Crystal record: Cd2ZrSnO6 (P4/mmm)

Cd2ZrSnO6 was modelled from Cd2ZrTiO6 (P4/mmm; itself made from BaTiO3 by substitution) by replacing Ti by Sn.

PBEsol: plane-wave DFT (VASP), gave the structure
MACE-MPA-0: machine-learned potential, relaxed for itself

Computing times, on virtual CPUs of a shared server
Method | k-points | One run
PBEsol (VASP) | 8×8×4 | 2.9 min on 1 CPU
MACE-MPA-0 | n/a | under 1 s on 1 CPU
One run is the wall time to compute the 10-atom cell from scratch, at fixed geometry with those k-points, plus any analysis of its bands, orbitals and charges, which differs between methods.

A machine-learned potential finds that this structure, once disturbed, distorts and gains at least 299 meV per atom. The density of states is a broadened average over interpolated bands, and can be 20% or more from the value at the Fermi level itself. The orbitals' densities at the program's own Fermi level add up to more than the PBEsol density of states. Two such values in three are over 10% too low, and some by half.

Property | Method and value
Formation energy (eV/atom) | PBEsol gives −1.692, MACE-MPA-0 gives −1.761
Volume per atom (Å³) | PBEsol gives 13.32, MACE-MPA-0 gives 13.74
Density of states at E_F (states/eV per atom) | PBEsol gives 0.06

It has no band gap in PBEsol, and the states at the Fermi level are mainly O p.

At 0 K, MACE-MPA-0 finds it unstable, with imaginary vibration at the zone centre (down to 181i cm⁻¹).

data_Cd2ZrSnO6
_symmetry_space_group_name_H-M 'P4/mmm'
_symmetry_Int_Tables_number 123
_cell_length_a 4.068
_cell_length_b 4.068
_cell_length_c 8.051
_cell_angle_alpha 90
_cell_angle_beta 90
_cell_angle_gamma 90
loop_
_atom_site_label
_atom_site_fract_x
_atom_site_fract_y
_atom_site_fract_z
O1 0 0 0.2463
O2 0 0.5 0
O3 0 0.5 0.5
Sn1 0 0 0
Zr1 0 0 0.5
Cd1 0.5 0.5 0.2433